Relaxed structures from a DFT study of interstitial Ti in GeO2 (P3121)

They can include metastable forms and reference structures, such as a clean host or a free molecule. Learned potentials proposed many of the starting structures, and made any amorphous part.

A periodic cell (Ge24O48Ti, charge +3, atomic moments summing to 0.8 μB), relaxed in r2SCAN:
73
Lattice="-4.9875 -8.6387 0 -9.9751 0 0 0 0 -11.3487" pbc="T T T"
Ge -8.69 -6.255 -11.26
Ge -6.071 -2.016 -11.265
Ge -1.063 -1.79 -11.115
O -4.291 -4.707 -10.874
O -6.758 -0.452 -10.91
O -9.306 -4.669 -10.829
O -1.85 -0.281 -10.754
O -13.816 -7.385 -10.027
O -8.966 -7.34 -9.899
O -6.327 -3.07 -9.891
O -11.31 -2.966 -9.863
Ge -7.753 -0.037 -9.504
Ge -5.279 -4.419 -9.437
Ge -10.278 -4.332 -9.396
Ge -7.883 -8.617 -9.348
O -8.798 -1.384 -9.022
O -6.313 -5.755 -8.949
O -11.356 -5.64 -8.937
O -3.878 -1.375 -8.915
O -11.725 -8.325 -8.096
O -6.847 -8.323 -7.951
O -4.244 -4.071 -8.049
O -9.259 -3.982 -7.996
Ge -11.089 -6.759 -7.603
Ge -3.599 -2.51 -7.594
Ge -8.608 -2.402 -7.585
Ge -6.095 -6.783 -7.536
O -4.417 -7.107 -7.104
O -9.396 -6.932 -7.13
O -1.925 -2.737 -7.079
O -6.949 -2.692 -7.041
O -9.422 -1.691 -6.175
O -11.87 -6.16 -6.119
O -6.866 -6.056 -6.106
O -4.352 -1.907 -6.097
Ge -1.142 -1.891 -5.763
Ge -13.547 -6.479 -5.703
Ge -8.568 -6.258 -5.738
Ge -6.052 -1.958 -5.737
O -4.21 -4.895 -5.21
O -6.59 -0.391 -5.184
O -1.763 -0.358 -5.19
O -9.091 -4.673 -5.082
O -13.782 -7.516 -4.275
O -8.819 -7.252 -4.29
O -11.219 -2.918 -4.252
O -6.178 -3.053 -4.246
Ge -10.387 -4.462 -3.916
Ge -7.786 -8.581 -3.824
Ge -5.005 -4.378 -3.778
Ge -7.602 -0.068 -3.782
O -11.399 -5.729 -3.308
O -8.364 -1.646 -3.327
O -3.795 -1.269 -3.246
O -6.429 -5.209 -2.989
Ti -7.564 -3.35 -2.809
O -6.65 -8.157 -2.51
O -9.424 -3.752 -2.506
O -3.961 -3.939 -2.449
Ge -10.111 -1.9 -2.368
O -11.662 -8.341 -2.345
Ge -11.095 -6.748 -1.861
Ge -3.561 -2.324 -1.86
Ge -6.184 -6.613 -1.794
O -4.47 -6.796 -1.492
O -9.389 -6.824 -1.444
O -1.836 -2.414 -1.364
O -6.835 -2.843 -1.335
O -9.541 -1.538 -0.686
O -11.917 -6.044 -0.48
O -6.999 -6.02 -0.371
O -4.408 -1.753 -0.443
Ge -3.626 -6.258 -0.017

A periodic cell (Ge54O108Ti, charge +4), relaxed in r2SCAN:
163
Lattice="7.4813 -4.3193 -11.3487 0 8.6387 -11.3487 7.4813 4.3193 11.3487" pbc="T T T"
Ge 8.86 4.83 -19.888
O 8.025 2.57 -17.388
Ge 6.317 2.351 -16.993
O 5.69 3.939 -16.567
O 8.648 5.594 -15.729
O 6.108 1.307 -15.592
O 3.657 5.616 -15.604
Ge 9.709 4.273 -15.173
Ge 7.184 -0.002 -15.124
Ge 4.693 4.264 -15.144
O 8.643 2.982 -14.66
O 11.14 7.248 -14.722
O 6.145 7.266 -14.642
O 5.728 4.614 -13.75
O 10.73 4.651 -13.792
O 8.196 0.35 -13.717
Ge 6.403 6.161 -13.282
Ge 11.357 6.222 -13.29
Ge 8.819 1.93 -13.248
O 5.547 1.675 -12.75
O 8.093 5.971 -12.833
O 3.073 6.093 -12.766
O 10.539 6.945 -11.894
O 8.022 2.633 -11.838
O 5.636 6.843 -11.836
Ge 6.337 2.438 -11.373
Ge 11.324 2.475 -11.423
Ge 3.973 6.573 -11.354
Ge 8.873 6.672 -11.409
Ge 8.521 -1.971 -11.303
O 13.171 8.235 -10.951
O 5.696 3.998 -10.865
O 10.656 4.007 -10.903
O 8.182 8.247 -10.932
O 8.191 -0.339 -10.814
O 3.61 8.285 -10.816
O 8.234 -3.093 -9.984
O 11.204 1.363 -10.027
O 8.646 5.688 -9.961
O 13.674 5.666 -9.953
O 6.142 1.431 -9.921
O 3.671 5.639 -9.911
Ge 9.678 4.343 -9.462
Ge 7.278 8.533 -9.462
Ge 12.18 8.571 -9.542
Ge 7.178 0.127 -9.417
Ge 4.717 4.289 -9.421
O 6.128 -1.223 -8.958
O 8.65 3.003 -8.961
O 11.148 7.28 -8.973
O 3.675 2.971 -8.921
O 6.12 7.337 -8.936
O 1.164 7.452 -8.669
O 3.164 9.508 -8.479
O 13.306 8.98 -8.202
O 8.273 0.382 -8.065
O 10.723 4.661 -8.077
O 8.227 9.038 -8.091
O 5.739 4.671 -8.031
Ge 6.2 -2.369 -7.652
Ge 11.367 6.217 -7.572
Ge 3.882 1.911 -7.523
Ge 8.867 1.972 -7.544
Ge 6.376 6.232 -7.55
Ge 1.367 6.176 -7.419
O 8.049 -2.737 -7.226
O 10.549 1.717 -7.094
O 8.064 6.046 -7.115
O 13.052 6.006 -7.102
O 5.557 1.661 -7.024
O 3.071 5.993 -7.043
O 10.423 -1.465 -6.307
O 10.56 6.924 -6.169
O 5.571 6.961 -6.157
O 5.576 -1.794 -6.134
O 3.102 2.61 -6.095
O 8.034 2.601 -6.119
O 13.044 2.661 -6.1
Ge 8.838 -1.927 -5.692
Ge 11.353 2.406 -5.675
Ge 3.907 6.711 -5.662
Ge 8.885 6.698 -5.684
Ge 3.865 -1.977 -5.649
Ge 1.418 2.417 -5.629
Ge 6.357 2.388 -5.627
O 8.043 -0.433 -5.314
O 3.176 8.285 -5.298
O 3.286 -0.386 -5.176
O 0.746 3.976 -5.169
O 10.719 3.971 -5.2
O 8.256 8.272 -5.204
O 5.702 3.944 -5.119
O 11.123 1.294 -4.312
O 8.651 5.642 -4.287
O 6.214 9.931 -4.266
O 1.242 1.354 -4.225
O 6.166 1.355 -4.185
O 3.716 5.728 -4.212
Ge 2.234 -0.031 -3.807
Ge 7.165 -0.045 -3.81
Ge 12.17 -0.038 -3.837
Ge 9.716 4.334 -3.795
Ge 7.267 8.597 -3.78
Ge 4.751 4.402 -3.714
O 8.687 2.971 -3.334
O 13.61 2.975 -3.34
O 6.213 7.273 -3.296
O 11.131 7.263 -3.3
O 8.674 11.617 -3.294
O 3.59 3.169 -3.127
O 8.271 0.297 -2.473
O 13.198 0.306 -2.445
O 3.27 0.38 -2.401
O 10.705 4.653 -2.368
O 8.272 8.977 -2.376
O 5.757 4.677 -2.295
Ge 8.983 1.842 -2.03
Ge 13.768 1.892 -1.972
Ge 3.698 1.977 -1.893
Ge 11.35 6.22 -1.889
Ge 6.41 6.272 -1.857
Ge 8.857 10.556 -1.887
O 0.51 1.706 -1.477
O 10.615 1.639 -1.438
O 3.017 6.001 -1.411
O 8.071 6.011 -1.37
O 5.545 10.283 -1.45
O 5.144 1.758 -0.817
O 8.143 2.504 -0.586
O 13.062 2.556 -0.491
O 10.574 6.944 -0.474
O 5.54 6.984 -0.491
O 8.044 11.251 -0.488
O 2.857 2.233 -0.246
Ge 6.358 10.989 -0.051
Ge 11.373 2.37 -0.007
Ge 6.563 2.529 0.04
Ge 8.903 6.723 0.018
O 10.738 3.933 0.478
O 6.063 4.117 0.542
O 8.249 8.287 0.487
Ti 4.117 1.228 0.961
O 6.114 1.261 1.332
O 11.172 1.316 1.399
O 8.702 5.662 1.416
Ge 4.948 4.577 1.842
Ge 9.75 4.338 1.888
Ge 7.224 8.646 1.874
O 4.085 3.001 2.186
O 8.671 2.999 2.338
O 6.207 7.303 2.403
O 10.739 4.661 3.314
O 8.258 8.997 3.27
O 5.75 4.761 3.374
Ge 8.908 1.954 3.745
Ge 3.984 2.211 3.817
Ge 6.425 6.336 3.864
O 10.582 1.705 4.236
O 5.551 1.683 4.309
O 8.089 6.033 4.319
O 8.093 2.619 5.166
Ge 6.45 2.363 5.719
O 5.693 3.902 6.103

A periodic cell (Ge54O108Ti, charge +2), relaxed in r2SCAN:
163
Lattice="7.4813 -4.3193 -11.3487 0 8.6387 -11.3487 7.4813 4.3193 11.3487" pbc="T T T"
O 8.123 2.576 -17.463
Ge 6.421 2.371 -17.073
O 5.89 3.962 -16.485
O 6.168 1.36 -15.65
O 8.86 5.625 -15.638
Ge 4.599 4.223 -15.306
Ge 7.22 0.039 -15.157
Ge 10.001 4.287 -15.158
O 6.84 7.082 -14.716
O 11.216 7.351 -14.64
O 8.58 3.435 -14.414
Ti 7.412 5.399 -14.223
O 5.613 4.937 -13.978
O 8.267 0.542 -13.823
O 10.992 4.701 -13.789
Ge 4.822 7.037 -13.822
Ge 8.802 2.073 -13.19
Ge 11.489 6.315 -13.242
O 5.568 1.803 -12.787
O 8.165 5.772 -12.692
O 3.07 6.14 -12.718
O 5.388 7.092 -12.067
O 10.589 6.929 -11.855
O 7.991 2.679 -11.763
Ge 8.847 -1.887 -11.31
Ge 6.309 2.409 -11.298
Ge 8.932 6.657 -11.338
Ge 13.904 6.768 -11.287
Ge 3.883 6.78 -11.207
O 8.215 8.21 -10.965
O 8.181 -0.319 -10.867
O 5.675 3.984 -10.853
O 10.723 3.979 -10.854
O 3.173 8.331 -10.805
O 13.256 8.331 -10.82
O 11.146 1.313 -10.026
O 8.634 -2.914 -9.884
O 6.123 1.334 -9.917
O 3.679 5.675 -9.868
O 8.703 5.653 -9.914
O 13.672 5.678 -9.925
Ge 7.237 8.609 -9.544
Ge 7.197 0.019 -9.439
Ge 4.724 4.324 -9.407
Ge 9.737 4.309 -9.425
Ge 2.176 8.697 -9.4
Ge 12.217 8.684 -9.433
O 6.214 7.261 -9.042
O 11.173 7.339 -8.977
O 6.159 -1.302 -8.91
O 3.683 2.997 -8.927
O 8.678 2.995 -8.938
O 1.157 7.352 -8.905
O 8.255 8.994 -8.152
O 8.238 0.358 -8.052
O 5.793 4.667 -8.043
O 10.768 4.692 -8.045
O 3.26 9.012 -8.042
O 13.212 9.026 -8.009
Ge 8.882 1.921 -7.551
Ge 1.419 6.233 -7.566
Ge 6.472 6.235 -7.623
Ge 11.382 6.272 -7.585
Ge 6.35 -2.362 -7.517
Ge 3.869 1.919 -7.539
O 10.567 1.705 -7.098
O 3.105 5.955 -7.135
O 8.142 6.039 -7.117
O 13.073 6.058 -7.133
O 8.025 -2.638 -7.001
O 5.538 1.646 -7.047
O 13.064 2.644 -6.173
O 5.637 6.917 -6.215
O 10.679 -1.8 -6.149
O 5.511 -1.729 -6.091
O 3.063 2.62 -6.131
O 8.053 2.571 -6.132
O 10.608 6.966 -6.148
Ge 3.787 -1.923 -5.754
Ge 3.977 6.612 -5.76
Ge 8.992 -1.895 -5.748
Ge 6.379 2.32 -5.654
Ge 1.372 2.418 -5.695
Ge 11.387 2.408 -5.698
Ge 8.919 6.721 -5.68
O 3.292 8.183 -5.291
O 3.222 -0.369 -5.153
O 8.516 -0.295 -5.229
O 0.754 3.989 -5.201
O 10.741 3.969 -5.207
O 8.272 8.283 -5.198
O 5.755 3.877 -5.138
O 10.994 9.818 -4.479
O 6.255 1.176 -4.289
O 1.147 1.374 -4.281
O 11.205 1.35 -4.295
O 3.731 5.655 -4.301
O 8.696 5.656 -4.29
O 6.218 9.975 -4.281
Ge 2.176 0.05 -3.787
Ge 7.507 0.042 -3.826
Ge 12.265 0.039 -3.803
Ge 4.737 4.308 -3.765
Ge 9.737 4.326 -3.801
Ge 7.271 8.649 -3.79
O 3.648 3.021 -3.269
O 8.696 2.999 -3.295
O 13.681 3.047 -3.26
O 6.218 7.322 -3.31
O 11.107 7.253 -3.319
O 8.659 11.655 -3.274
O 3.187 0.43 -2.365
O 8.387 0.396 -2.364
O 13.262 0.407 -2.392
O 5.738 4.702 -2.369
O 10.75 4.662 -2.385
O 8.283 9.025 -2.383
Ge 8.945 1.991 -1.867
Ge 13.876 1.972 -1.872
Ge 11.347 6.233 -1.883
Ge 6.393 6.269 -1.903
Ge 8.84 10.607 -1.864
Ge 3.839 1.997 -1.848
O 3.025 6.197 -1.483
O 0.593 1.743 -1.393
O 5.527 1.726 -1.432
O 10.617 1.767 -1.394
O 8.065 6.036 -1.413
O 5.669 10.424 -1.393
O 8.064 2.626 -0.483
O 13.086 2.67 -0.454
O 5.56 6.967 -0.509
O 10.547 6.96 -0.494
O 3.046 2.677 -0.431
O 8.105 11.297 -0.421
Ge 6.382 2.392 -0.027
Ge 11.408 2.447 0.028
Ge 3.887 6.748 -0.028
Ge 8.868 6.738 -0.004
O 5.761 3.958 0.472
O 10.748 4.008 0.503
O 8.241 8.312 0.473
O 6.173 1.289 1.338
O 11.181 1.368 1.406
O 8.677 5.696 1.405
Ge 4.739 4.342 1.859
Ge 9.703 4.353 1.888
Ge 7.23 8.652 1.884
O 8.624 3.032 2.326
O 3.713 3.005 2.381
O 6.178 7.326 2.358
O 5.734 4.711 3.27
O 10.695 4.683 3.314
O 8.245 9.001 3.288
Ge 3.993 1.912 3.733
Ge 8.839 1.939 3.693
Ge 6.382 6.27 3.76
O 10.537 1.76 4.134
O 5.658 1.684 4.232
O 8.058 6.037 4.246
O 8.102 2.6 5.162
Ge 6.428 2.391 5.665
O 5.782 3.958 6.143

A periodic cell (Ge54O108Ti), relaxed in r2SCAN:
163
Lattice="7.4813 -4.3193 -11.3487 0 8.6387 -11.3487 7.4813 4.3193 11.3487" pbc="T T T"
O 8.073 2.65 -17.52
Ge 6.398 2.4 -17.041
O 5.764 3.965 -16.554
O 3.708 5.661 -15.657
O 6.18 1.345 -15.639
O 8.627 5.587 -15.62
Ge 4.729 4.318 -15.17
Ge 9.721 4.291 -15.166
Ge 7.197 0.014 -15.107
O 8.719 2.91 -14.737
O 11.076 7.228 -14.706
O 6.16 7.255 -14.665
O 5.714 4.65 -13.737
O 10.698 4.644 -13.725
O 8.152 0.362 -13.647
Ge 8.858 1.939 -13.276
Ge 6.365 6.208 -13.255
Ge 11.327 6.234 -13.264
O 5.58 1.728 -12.828
O 3.029 5.997 -12.769
O 8.041 5.997 -12.764
O 8.052 2.762 -11.952
O 10.522 6.941 -11.865
O 5.548 6.897 -11.85
Ge 11.403 2.621 -11.531
Ge 6.424 2.36 -11.405
Ge 3.874 6.661 -11.361
Ge 8.858 6.685 -11.359
Ge 13.834 6.717 -11.38
Ge 8.296 -1.95 -11.251
O 10.67 4.052 -10.867
O 3.27 8.235 -10.864
O 8.24 8.259 -10.866
O 13.197 8.28 -10.891
O 5.796 3.893 -10.816
O 9.204 0.434 -10.31
O 6.368 1.127 -10.169
O 8.503 -3.213 -9.99
O 3.718 5.592 -9.962
O 13.673 5.657 -9.976
O 8.653 5.669 -9.926
Ge 7.529 -0.111 -9.643
Ge 2.185 8.551 -9.503
Ge 12.226 8.659 -9.461
Ge 4.763 4.275 -9.444
Ge 9.672 4.326 -9.422
Ge 7.242 8.561 -9.442
O 6.287 -1.329 -9.064
O 3.715 2.95 -8.957
O 8.631 2.997 -8.955
O 1.251 7.144 -9.005
O 6.225 7.217 -8.961
O 11.194 7.31 -8.986
O 10.748 4.679 -8.068
O 3.18 8.954 -8.091
O 8.245 9.017 -8.067
O 13.212 9.045 -8.054
O 8.028 0.349 -7.958
O 5.741 4.633 -8.012
Ge 6.387 -2.322 -7.628
Ge 8.763 1.889 -7.57
Ge 11.398 6.246 -7.592
Ge 3.887 1.942 -7.516
Ge 1.429 6.208 -7.525
Ge 6.403 6.19 -7.541
O 10.473 1.699 -7.158
O 8.035 -2.618 -7.069
O 8.082 5.977 -7.06
O 13.073 6.016 -7.102
O 5.562 1.759 -7.043
O 3.092 5.95 -7.018
O 5.546 -1.634 -6.22
O 12.973 2.556 -6.194
O 5.582 6.927 -6.165
O 10.588 6.93 -6.181
O 10.518 -1.782 -6.091
O 3.072 2.639 -6.109
O 8.034 2.638 -6.134
Ge 3.891 -1.895 -5.694
Ge 1.383 2.437 -5.656
Ge 11.282 2.358 -5.74
Ge 8.918 6.708 -5.683
Ge 8.822 -1.954 -5.645
Ge 6.367 2.405 -5.619
Ge 3.922 6.681 -5.64
O 8.327 8.312 -5.252
O 10.708 3.93 -5.196
O 3.292 8.265 -5.194
O 8.25 -0.377 -5.121
O 3.257 -0.345 -5.135
O 0.801 4.006 -5.113
O 5.729 3.945 -5.047
O 6.169 9.963 -4.392
O 11.061 1.293 -4.342
O 8.709 5.672 -4.268
O 6.147 1.319 -4.246
O 3.716 5.671 -4.206
Ge 12.078 -0.073 -3.91
Ge 7.261 8.676 -3.896
Ge 2.142 -0.015 -3.808
Ge 7.174 -0.022 -3.77
Ge 9.718 4.312 -3.785
Ge 4.723 4.337 -3.651
O 6.29 7.268 -3.476
O 13.621 2.978 -3.386
O 8.633 11.56 -3.369
O 8.626 3.028 -3.269
O 11.156 7.309 -3.347
O 3.599 3.088 -3.101
O 13.094 0.294 -2.514
O 10.739 4.689 -2.393
O 8.176 9.009 -2.419
O 2.98 0.393 -2.311
O 8.125 0.381 -2.337
O 5.732 4.789 -2.265
Ge 13.752 1.846 -2.038
Ge 6.446 6.381 -1.965
Ge 8.747 1.958 -1.869
Ge 11.384 6.266 -1.939
Ge 8.839 10.563 -1.919
Ge 3.619 1.926 -1.77
O 0.428 1.565 -1.464
O 5.27 1.457 -1.368
O 10.403 1.706 -1.356
O 3.045 6 -1.398
O 8.092 6.11 -1.4
O 5.529 10.37 -1.447
O 5.525 7.342 -0.784
O 12.964 2.57 -0.626
O 7.794 2.632 -0.535
O 10.605 6.992 -0.526
O 8.022 11.278 -0.53
O 2.71 2.646 -0.367
Ge 6.177 2.149 -0.033
Ge 11.332 2.383 -0.018
Ge 8.946 6.774 0.005
O 5.221 3.545 0.457
O 10.764 3.974 0.475
O 8.295 8.328 0.511
Ti 3.342 3.994 1.02
Ge 6.165 5.154 1.133
O 4.231 5.73 1.097
O 6.128 1.186 1.425
O 11.175 1.347 1.4
O 8.867 5.752 1.448
Ge 9.818 4.344 1.913
Ge 7.269 8.688 1.908
O 8.725 3.023 2.326
O 6.229 7.347 2.382
O 3.362 3.037 2.511
O 5.953 4.741 2.951
O 10.769 4.671 3.36
O 8.226 8.972 3.363
Ge 8.86 1.964 3.74
Ge 3.759 1.888 3.785
Ge 6.379 6.223 3.783
O 5.469 1.697 4.156
O 10.518 1.738 4.27
O 8.064 6.094 4.28
O 7.976 2.677 5.093
Ge 6.303 2.386 5.549
O 5.612 3.933 6.027
O 8.605 5.647 7.044

A periodic cell (Ge54O108Ti, charge +1, atomic moments summing to 0.9 μB), relaxed in r2SCAN:
163
Lattice="7.4813 -4.3193 -11.3487 0 8.6387 -11.3487 7.4813 4.3193 11.3487" pbc="T T T"
O 8.115 2.553 -17.447
Ge 6.414 2.349 -17.04
O 5.861 3.926 -16.46
O 6.169 1.315 -15.633
O 8.871 5.593 -15.64
Ge 4.546 4.218 -15.299
Ge 9.988 4.251 -15.153
Ge 7.218 -0.008 -15.14
O 6.743 7.116 -14.631
O 11.219 7.31 -14.637
O 8.621 3.307 -14.443
Ti 7.449 5.326 -14.168
O 5.472 5.009 -14.004
Ge 4.9 6.971 -13.926
O 8.254 0.46 -13.785
O 10.989 4.661 -13.785
Ge 8.827 1.998 -13.192
Ge 11.471 6.276 -13.23
O 5.565 1.798 -12.788
O 3 5.989 -12.656
O 8.272 5.703 -12.635
O 5.394 7.043 -12.121
O 8.012 2.615 -11.766
O 10.632 6.929 -11.823
Ge 8.845 -1.908 -11.288
Ge 6.325 2.388 -11.302
Ge 8.964 6.637 -11.322
Ge 3.889 6.741 -11.278
Ge 13.877 6.75 -11.279
O 8.239 8.196 -10.958
O 10.71 3.946 -10.852
O 8.174 -0.347 -10.832
O 5.711 3.965 -10.848
O 3.184 8.292 -10.825
O 13.255 8.32 -10.797
O 11.155 1.298 -9.991
O 8.655 -2.949 -9.872
O 6.115 1.315 -9.92
O 3.729 5.693 -9.872
O 8.761 5.684 -9.851
O 13.649 5.658 -9.912
Ge 7.258 8.585 -9.543
Ge 7.182 0.005 -9.415
Ge 4.738 4.324 -9.42
Ge 9.749 4.298 -9.41
Ge 2.199 8.65 -9.416
Ge 12.212 8.674 -9.415
O 6.24 7.242 -9.027
O 11.178 7.325 -8.953
O 6.144 -1.311 -8.875
O 3.691 3 -8.927
O 8.681 2.989 -8.926
O 1.161 7.328 -8.895
O 8.279 8.986 -8.155
O 8.224 0.356 -8.033
O 5.797 4.642 -8.041
O 10.805 4.656 -8.04
O 3.267 8.979 -8.045
O 13.202 9.019 -7.99
Ge 6.479 6.206 -7.617
Ge 11.392 6.246 -7.573
Ge 6.337 -2.372 -7.479
Ge 3.875 1.929 -7.535
Ge 8.874 1.916 -7.536
Ge 1.413 6.214 -7.549
O 10.557 1.688 -7.079
O 3.097 5.93 -7.116
O 8.142 5.983 -7.097
O 13.08 6.034 -7.111
O 8.016 -2.639 -6.984
O 5.541 1.645 -7.033
O 10.663 -1.79 -6.162
O 13.059 2.618 -6.159
O 5.64 6.886 -6.211
O 5.492 -1.75 -6.052
O 3.06 2.614 -6.124
O 8.052 2.583 -6.124
O 10.601 6.928 -6.141
Ge 3.978 6.599 -5.751
Ge 3.758 -1.938 -5.734
Ge 8.985 -1.91 -5.717
Ge 1.375 2.375 -5.673
Ge 11.383 2.381 -5.678
Ge 8.913 6.688 -5.67
Ge 6.382 2.319 -5.635
O 3.319 8.176 -5.281
O 3.176 -0.381 -5.154
O 8.481 -0.319 -5.197
O 0.752 3.949 -5.185
O 10.751 3.946 -5.182
O 8.224 8.239 -5.217
O 5.746 3.878 -5.133
O 10.887 9.72 -4.576
O 6.259 1.198 -4.262
O 1.134 1.329 -4.271
O 11.203 1.315 -4.281
O 3.73 5.648 -4.288
O 8.695 5.633 -4.273
O 6.199 9.943 -4.282
Ge 7.463 0.007 -3.788
Ge 12.264 0.005 -3.785
Ge 4.734 4.299 -3.751
Ge 9.745 4.312 -3.779
Ge 7.25 8.616 -3.793
Ge 2.171 0.009 -3.747
O 3.643 3.014 -3.261
O 8.693 2.992 -3.283
O 13.664 3.005 -3.25
O 11.082 7.202 -3.34
O 6.198 7.29 -3.303
O 8.643 11.617 -3.246
O 8.4 0.382 -2.36
O 13.243 0.38 -2.362
O 10.749 4.646 -2.358
O 5.736 4.68 -2.352
O 8.255 8.984 -2.387
O 3.096 0.457 -2.306
Ge 8.939 1.974 -1.862
Ge 6.386 6.249 -1.889
Ge 11.344 6.229 -1.882
Ge 13.861 1.946 -1.849
Ge 3.816 1.991 -1.834
Ge 8.82 10.559 -1.838
O 3.043 6.11 -1.451
O 0.575 1.727 -1.365
O 5.506 1.713 -1.417
O 10.613 1.767 -1.386
O 8.059 6.017 -1.399
O 5.657 10.39 -1.385
O 8.053 2.612 -0.481
O 5.557 6.945 -0.491
O 10.546 6.95 -0.485
O 3.036 2.696 -0.418
O 13.074 2.657 -0.434
O 8.071 11.278 -0.413
Ge 6.374 2.368 -0.02
Ge 11.395 2.436 0.044
Ge 3.884 6.714 -0.009
Ge 8.865 6.735 0
O 5.763 3.938 0.487
O 10.741 3.997 0.523
O 8.222 8.303 0.477
O 6.189 1.268 1.351
O 11.164 1.345 1.41
O 8.678 5.702 1.416
Ge 4.742 4.315 1.874
Ge 9.696 4.355 1.905
Ge 7.217 8.641 1.894
O 8.6 3.047 2.341
O 3.718 2.973 2.38
O 6.176 7.308 2.375
O 5.734 4.688 3.285
O 10.697 4.695 3.32
O 8.239 8.984 3.295
Ge 3.977 1.886 3.74
Ge 8.84 1.938 3.691
Ge 6.382 6.249 3.773
O 10.548 1.816 4.1
O 5.645 1.668 4.239
O 8.057 6.013 4.257
O 8.096 2.564 5.171
Ge 6.421 2.365 5.672
O 5.793 3.935 6.166

A periodic cell (Ge54O108Ti, charge +3, atomic moments summing to 0.9 μB), relaxed in r2SCAN:
163
Lattice="7.4813 -4.3193 -11.3487 0 8.6387 -11.3487 7.4813 4.3193 11.3487" pbc="T T T"
O 8.055 2.589 -17.445
Ge 6.358 2.386 -16.996
O 5.752 3.963 -16.512
O 8.693 5.662 -15.672
O 6.162 1.337 -15.592
O 3.684 5.636 -15.603
Ge 9.719 4.319 -15.175
Ge 7.197 0.003 -15.114
Ge 4.725 4.303 -15.114
O 8.694 2.978 -14.676
O 11.151 7.265 -14.708
O 6.155 7.303 -14.644
O 10.747 4.658 -13.78
O 8.209 0.36 -13.706
O 5.708 4.684 -13.691
Ge 8.83 1.943 -13.251
Ge 11.36 6.235 -13.282
Ge 6.359 6.25 -13.237
O 8.031 6.023 -12.756
O 5.551 1.685 -12.727
O 3.005 5.963 -12.738
O 10.549 6.942 -11.883
O 5.498 7.01 -11.872
O 8.03 2.651 -11.845
Ge 11.275 2.501 -11.378
Ge 3.867 6.613 -11.362
Ge 8.885 6.715 -11.371
Ge 13.813 6.698 -11.354
Ge 8.594 -1.989 -11.31
Ge 6.357 2.428 -11.345
O 5.708 3.994 -10.853
O 10.653 4.055 -10.892
O 3.212 8.244 -10.862
O 8.275 8.298 -10.891
O 13.194 8.271 -10.88
O 8.189 -0.378 -10.8
O 8.42 -3.14 -9.974
O 11.16 1.439 -9.954
O 6.171 1.408 -9.909
O 3.702 5.672 -9.892
O 8.651 5.708 -9.936
O 13.668 5.653 -9.935
Ge 2.035 8.543 -9.501
Ge 7.294 8.575 -9.464
Ge 12.181 8.626 -9.475
Ge 7.176 0.065 -9.402
Ge 4.74 4.313 -9.411
Ge 9.688 4.38 -9.436
O 6.148 -1.29 -8.955
O 8.676 3.02 -8.969
O 6.231 7.249 -8.987
O 11.169 7.277 -8.985
O 3.68 3.002 -8.914
O 1.191 7.207 -8.85
O 3.416 9.314 -8.598
O 8.265 0.392 -8.055
O 10.744 4.682 -8.057
O 13.213 8.992 -8.088
O 5.748 4.66 -8.003
O 8.23 9.001 -8.042
Ge 6.343 -2.4 -7.594
Ge 8.89 1.968 -7.567
Ge 6.429 6.223 -7.563
Ge 11.392 6.245 -7.567
Ge 3.891 1.936 -7.519
Ge 1.395 6.132 -7.436
O 8.042 -2.637 -7.143
O 10.567 1.717 -7.087
O 8.099 5.993 -7.071
O 13.067 6.012 -7.076
O 5.569 1.694 -7.029
O 3.091 5.963 -7.001
O 10.447 -1.564 -6.293
O 5.573 -1.732 -6.152
O 8.065 2.646 -6.156
O 5.604 6.959 -6.177
O 10.589 6.957 -6.161
O 3.11 2.632 -6.085
O 13.07 2.656 -6.117
Ge 3.897 -1.977 -5.674
Ge 8.795 -1.914 -5.722
Ge 11.38 2.416 -5.681
Ge 3.947 6.728 -5.656
Ge 8.918 6.715 -5.681
Ge 1.425 2.4 -5.621
Ge 6.412 2.376 -5.645
O 3.23 8.287 -5.263
O 3.256 -0.405 -5.194
O 8.168 -0.353 -5.221
O 10.78 4.002 -5.216
O 8.264 8.284 -5.21
O 5.796 3.95 -5.086
O 0.779 3.962 -5.136
O 11.153 1.343 -4.29
O 8.707 5.686 -4.258
O 6.164 9.928 -4.29
O 1.238 1.325 -4.227
O 6.194 1.384 -4.188
O 3.828 5.758 -4.163
Ge 2.207 -0.085 -3.827
Ge 7.201 -0.016 -3.785
Ge 12.168 -0.015 -3.821
Ge 4.728 4.326 -3.769
Ge 9.762 4.348 -3.822
Ge 7.238 8.618 -3.824
O 8.723 2.975 -3.431
O 13.603 3.001 -3.32
O 6.225 7.229 -3.346
O 11.166 7.288 -3.285
O 8.649 11.567 -3.291
O 3.548 3.164 -3.177
O 3.246 0.338 -2.425
O 13.163 0.338 -2.406
O 8.211 0.374 -2.39
O 10.704 4.67 -2.362
O 8.169 8.955 -2.359
O 5.821 4.631 -2.246
Ge 8.906 1.942 -2.016
Ge 13.743 1.924 -1.938
Ge 3.63 1.951 -1.927
Ge 11.363 6.233 -1.883
Ge 8.808 10.523 -1.871
Ge 6.41 6.4 -1.825
O 0.477 1.715 -1.463
O 10.508 1.695 -1.379
O 3.021 5.993 -1.379
O 5.55 10.317 -1.425
O 8.001 5.95 -1.275
O 5.239 1.969 -1.107
Ge 6.325 3.376 -0.906
O 7.951 2.822 -0.78
O 13 2.603 -0.486
O 10.548 6.944 -0.482
O 5.474 7.074 -0.521
O 8.025 11.263 -0.469
O 2.883 2.32 -0.331
Ge 11.325 2.397 0.027
Ge 8.906 6.708 0.073
O 10.693 3.963 0.511
O 5.942 4.324 0.489
O 8.231 8.278 0.489
Ti 4.432 1.337 0.965
O 6.154 1.19 1.365
O 11.129 1.319 1.407
O 8.703 5.681 1.485
Ge 9.73 4.327 1.95
Ge 4.871 4.579 1.866
Ge 7.227 8.644 1.899
O 4.027 3.016 2.183
O 8.679 2.99 2.395
O 6.208 7.291 2.39
O 10.752 4.684 3.344
O 5.768 4.75 3.346
O 8.245 8.929 3.325
Ge 8.884 1.925 3.785
Ge 3.906 2.093 3.765
Ge 6.44 6.314 3.846
O 5.516 1.695 4.289
O 10.553 1.667 4.269
O 8.103 6.025 4.319
O 8.05 2.613 5.19
Ge 6.385 2.379 5.686
O 5.713 3.938 6.136
